Relaxed structures: CdZn3O4

Biaxial strain was applied to CdZn3O4 in the (001) plane. Positive strain is tensile. Indices refer to the conventional cell of the ordered crystal (P-4m2). The atoms and the rest of the lattice relaxed, so that the only stress is the imposed one.

CdZn3O4 (P-4m2), relaxed in HSE06 (VASP):
{"group": "P-4m2", "cell": {"a": 3.315, "c": 9.486}, "sites": [["Cd", "1c", 0.5, 0.5, 0.5], ["O", "2g", 0, 0.5, 0.3495], ["O", "2g", 0, 0.5, 0.8836], ["Zn", "1b", 0.5, 0.5, 0], ["Zn", "2e", 0, 0, 0.2329]]}

CdZn3O4 (P-4m2), relaxed in PBEsol (VASP):
{"group": "P-4m2", "cell": {"a": 3.294, "c": 9.459}, "sites": [["Cd", "1c", 0.5, 0.5, 0.5], ["O", "2g", 0, 0.5, 0.348], ["O", "2g", 0, 0.5, 0.8839], ["Zn", "1b", 0.5, 0.5, 0], ["Zn", "2e", 0, 0, 0.2324]]}

CdZn3O4 (P-4m2), relaxed in WC (GPAW):
{"group": "P-4m2", "cell": {"a": 3.283, "c": 9.445}, "sites": [["Cd", "1c", 0.5, 0.5, 0.5], ["O", "2g", 0, 0.5, 0.3486], ["O", "2g", 0, 0.5, 0.8837], ["Zn", "1b", 0.5, 0.5, 0], ["Zn", "2e", 0, 0, 0.2328]]}

CdZn3O4 (P-4m2), relaxed in rSCAN (VASP):
{"group": "P-4m2", "cell": {"a": 3.295, "c": 9.459}, "sites": [["Cd", "1c", 0.5, 0.5, 0.5], ["O", "2g", 0, 0.5, 0.3474], ["O", "2g", 0, 0.5, 0.8842], ["Zn", "1b", 0.5, 0.5, 0], ["Zn", "2e", 0, 0, 0.2317]]}

CdZn3O4 (P-4m2), relaxed in LDA (SIESTA):
{"group": "P-4m2", "cell": {"a": 3.255, "c": 9.319}, "sites": [["Cd", "1c", 0.5, 0.5, 0.5], ["O", "2g", 0, 0.5, 0.3476], ["O", "2g", 0, 0.5, 0.8843], ["Zn", "1b", 0.5, 0.5, 0], ["Zn", "2e", 0, 0, 0.2318]]}

CdZn3O4 (P-4m2), -0.75% biaxial strain in the (001) plane, relaxed in HSE06 (VASP):
{"group": "P-4m2", "cell": {"a": 3.29, "c": 9.592}, "sites": [["Cd", "1c", 0.5, 0.5, 0.5], ["O", "2g", 0, 0.5, 0.35], ["O", "2g", 0, 0.5, 0.8834], ["Zn", "1b", 0.5, 0.5, 0], ["Zn", "2e", 0, 0, 0.2333]]}

CdZn3O4 (P-4m2), -0.75% biaxial strain in the (001) plane, relaxed in PBEsol (VASP):
{"group": "P-4m2", "cell": {"a": 3.269, "c": 9.569}, "sites": [["Cd", "1c", 0.5, 0.5, 0.5], ["O", "2g", 0, 0.5, 0.3485], ["O", "2g", 0, 0.5, 0.8837], ["Zn", "1b", 0.5, 0.5, 0], ["Zn", "2e", 0, 0, 0.2328]]}

CdZn3O4 (P-4m2), -0.75% biaxial strain in the (001) plane, relaxed in r2SCAN (VASP):
{"group": "P-4m2", "cell": {"a": 3.271, "c": 9.607}, "sites": [["Cd", "1c", 0.5, 0.5, 0.5], ["O", "2g", 0, 0.5, 0.3481], ["O", "2g", 0, 0.5, 0.8839], ["Zn", "1b", 0.5, 0.5, 0], ["Zn", "2e", 0, 0, 0.2324]]}

CdZn3O4 (P-4m2), -0.75% biaxial strain in the (001) plane, relaxed in WC (GPAW):
{"group": "P-4m2", "cell": {"a": 3.258, "c": 9.553}, "sites": [["Cd", "1c", 0.5, 0.5, 0.5], ["O", "2g", 0, 0.5, 0.349], ["O", "2g", 0, 0.5, 0.8835], ["Zn", "1b", 0.5, 0.5, 0], ["Zn", "2e", 0, 0, 0.2331]]}

CdZn3O4 (P-4m2), -0.75% biaxial strain in the (001) plane, relaxed in rSCAN (VASP):
{"group": "P-4m2", "cell": {"a": 3.268, "c": 9.574}, "sites": [["Cd", "1c", 0.5, 0.5, 0.5], ["O", "2g", 0, 0.5, 0.3479], ["O", "2g", 0, 0.5, 0.884], ["Zn", "1b", 0.5, 0.5, 0], ["Zn", "2e", 0, 0, 0.232]]}

CdZn3O4 (P-4m2), -0.75% biaxial strain in the (001) plane, relaxed in LDA (SIESTA):
{"group": "P-4m2", "cell": {"a": 3.231, "c": 9.435}, "sites": [["Cd", "1c", 0.5, 0.5, 0.5], ["O", "2g", 0, 0.5, 0.3481], ["O", "2g", 0, 0.5, 0.884], ["Zn", "1b", 0.5, 0.5, 0], ["Zn", "2e", 0, 0, 0.2322]]}

CdZn3O4 (P-4m2), -1.5% biaxial strain in the (001) plane, relaxed in HSE06 (VASP):
{"group": "P-4m2", "cell": {"a": 3.265, "c": 9.696}, "sites": [["Cd", "1c", 0.5, 0.5, 0.5], ["O", "2g", 0, 0.5, 0.3504], ["O", "2g", 0, 0.5, 0.8832], ["Zn", "1b", 0.5, 0.5, 0], ["Zn", "2e", 0, 0, 0.2336]]}

CdZn3O4 (P-4m2), -1.5% biaxial strain in the (001) plane, relaxed in PBEsol (VASP):
{"group": "P-4m2", "cell": {"a": 3.245, "c": 9.676}, "sites": [["Cd", "1c", 0.5, 0.5, 0.5], ["O", "2g", 0, 0.5, 0.3489], ["O", "2g", 0, 0.5, 0.8835], ["Zn", "1b", 0.5, 0.5, 0], ["Zn", "2e", 0, 0, 0.2332]]}

CdZn3O4 (P-4m2), -1.5% biaxial strain in the (001) plane, relaxed in r2SCAN (VASP):
{"group": "P-4m2", "cell": {"a": 3.246, "c": 9.706}, "sites": [["Cd", "1c", 0.5, 0.5, 0.5], ["O", "2g", 0, 0.5, 0.3484], ["O", "2g", 0, 0.5, 0.8838], ["Zn", "1b", 0.5, 0.5, 0], ["Zn", "2e", 0, 0, 0.2325]]}

CdZn3O4 (P-4m2), -1.5% biaxial strain in the (001) plane, relaxed in WC (GPAW):
{"group": "P-4m2", "cell": {"a": 3.233, "c": 9.659}, "sites": [["Cd", "1c", 0.5, 0.5, 0.5], ["O", "2g", 0, 0.5, 0.3495], ["O", "2g", 0, 0.5, 0.8834], ["Zn", "1b", 0.5, 0.5, 0], ["Zn", "2e", 0, 0, 0.2335]]}

CdZn3O4 (P-4m2), -1.5% biaxial strain in the (001) plane, relaxed in rSCAN (VASP):
{"group": "P-4m2", "cell": {"a": 3.244, "c": 9.678}, "sites": [["Cd", "1c", 0.5, 0.5, 0.5], ["O", "2g", 0, 0.5, 0.3484], ["O", "2g", 0, 0.5, 0.8838], ["Zn", "1b", 0.5, 0.5, 0], ["Zn", "2e", 0, 0, 0.2325]]}

CdZn3O4 (P-4m2), -1.5% biaxial strain in the (001) plane, relaxed in LDA (SIESTA):
{"group": "P-4m2", "cell": {"a": 3.206, "c": 9.547}, "sites": [["Cd", "1c", 0.5, 0.5, 0.5], ["O", "2g", 0, 0.5, 0.3486], ["O", "2g", 0, 0.5, 0.8838], ["Zn", "1b", 0.5, 0.5, 0], ["Zn", "2e", 0, 0, 0.2326]]}

CdZn3O4 (P-4m2), -2.25% biaxial strain in the (001) plane, relaxed in HSE06 (VASP):
{"group": "P-4m2", "cell": {"a": 3.24, "c": 9.796}, "sites": [["Cd", "1c", 0.5, 0.5, 0.5], ["O", "2g", 0, 0.5, 0.3507], ["O", "2g", 0, 0.5, 0.8831], ["Zn", "1b", 0.5, 0.5, 0], ["Zn", "2e", 0, 0, 0.2339]]}

CdZn3O4 (P-4m2), -2.25% biaxial strain in the (001) plane, relaxed in PBEsol (VASP):
{"group": "P-4m2", "cell": {"a": 3.22, "c": 9.78}, "sites": [["Cd", "1c", 0.5, 0.5, 0.5], ["O", "2g", 0, 0.5, 0.3493], ["O", "2g", 0, 0.5, 0.8834], ["Zn", "1b", 0.5, 0.5, 0], ["Zn", "2e", 0, 0, 0.2334]]}

CdZn3O4 (P-4m2), -2.25% biaxial strain in the (001) plane, relaxed in r2SCAN (VASP):
{"group": "P-4m2", "cell": {"a": 3.221, "c": 9.813}, "sites": [["Cd", "1c", 0.5, 0.5, 0.5], ["O", "2g", 0, 0.5, 0.3489], ["O", "2g", 0, 0.5, 0.8836], ["Zn", "1b", 0.5, 0.5, 0], ["Zn", "2e", 0, 0, 0.2329]]}

CdZn3O4 (P-4m2), -2.25% biaxial strain in the (001) plane, relaxed in WC (GPAW):
{"group": "P-4m2", "cell": {"a": 3.209, "c": 9.763}, "sites": [["Cd", "1c", 0.5, 0.5, 0.5], ["O", "2g", 0, 0.5, 0.3498], ["O", "2g", 0, 0.5, 0.8832], ["Zn", "1b", 0.5, 0.5, 0], ["Zn", "2e", 0, 0, 0.2338]]}

CdZn3O4 (P-4m2), -2.25% biaxial strain in the (001) plane, relaxed in rSCAN (VASP):
{"group": "P-4m2", "cell": {"a": 3.219, "c": 9.782}, "sites": [["Cd", "1c", 0.5, 0.5, 0.5], ["O", "2g", 0, 0.5, 0.3489], ["O", "2g", 0, 0.5, 0.8836], ["Zn", "1b", 0.5, 0.5, 0], ["Zn", "2e", 0, 0, 0.233]]}

CdZn3O4 (P-4m2), -2.25% biaxial strain in the (001) plane, relaxed in LDA (SIESTA):
{"group": "P-4m2", "cell": {"a": 3.182, "c": 9.655}, "sites": [["Cd", "1c", 0.5, 0.5, 0.5], ["O", "2g", 0, 0.5, 0.3491], ["O", "2g", 0, 0.5, 0.8836], ["Zn", "1b", 0.5, 0.5, 0], ["Zn", "2e", 0, 0, 0.233]]}

CdZn3O4 (P-4m2), -2.25% biaxial strain in the (001) plane, other dimensions held, relaxed in HSE06 (VASP):
{"group": "P-4m2", "cell": {"a": 3.24, "c": 9.486}, "sites": [["Cd", "1c", 0.5, 0.5, 0.5], ["O", "2g", 0, 0.5, 0.3496], ["O", "2g", 0, 0.5, 0.8835], ["Zn", "1b", 0.5, 0.5, 0], ["Zn", "2e", 0, 0, 0.233]]}

CdZn3O4 (P-4m2), -2.25% biaxial strain in the (001) plane, other dimensions held, relaxed in PBEsol (VASP):
{"group": "P-4m2", "cell": {"a": 3.22, "c": 9.459}, "sites": [["Cd", "1c", 0.5, 0.5, 0.5], ["O", "2g", 0, 0.5, 0.3482], ["O", "2g", 0, 0.5, 0.8838], ["Zn", "1b", 0.5, 0.5, 0], ["Zn", "2e", 0, 0, 0.2326]]}

CdZn3O4 (P-4m2), -2.25% biaxial strain in the (001) plane, other dimensions held, relaxed in r2SCAN (VASP):
{"group": "P-4m2", "cell": {"a": 3.221, "c": 9.496}, "sites": [["Cd", "1c", 0.5, 0.5, 0.5], ["O", "2g", 0, 0.5, 0.3478], ["O", "2g", 0, 0.5, 0.8839], ["Zn", "1b", 0.5, 0.5, 0], ["Zn", "2e", 0, 0, 0.2322]]}

CdZn3O4 (P-4m2), -2.25% biaxial strain in the (001) plane, other dimensions held, relaxed in WC (GPAW):
{"group": "P-4m2", "cell": {"a": 3.209, "c": 9.445}, "sites": [["Cd", "1c", 0.5, 0.5, 0.5], ["O", "2g", 0, 0.5, 0.3488], ["O", "2g", 0, 0.5, 0.8836], ["Zn", "1b", 0.5, 0.5, 0], ["Zn", "2e", 0, 0, 0.233]]}

CdZn3O4 (P-4m2), -2.25% biaxial strain in the (001) plane, other dimensions held, relaxed in rSCAN (VASP):
{"group": "P-4m2", "cell": {"a": 3.219, "c": 9.468}, "sites": [["Cd", "1c", 0.5, 0.5, 0.5], ["O", "2g", 0, 0.5, 0.3477], ["O", "2g", 0, 0.5, 0.884], ["Zn", "1b", 0.5, 0.5, 0], ["Zn", "2e", 0, 0, 0.232]]}

CdZn3O4 (P-4m2), -2.25% biaxial strain in the (001) plane, other dimensions held, relaxed in LDA (SIESTA):
{"group": "P-4m2", "cell": {"a": 3.182, "c": 9.32}, "sites": [["Cd", "1c", 0.5, 0.5, 0.5], ["O", "2g", 0, 0.5, 0.3479], ["O", "2g", 0, 0.5, 0.8841], ["Zn", "1b", 0.5, 0.5, 0], ["Zn", "2e", 0, 0, 0.2321]]}
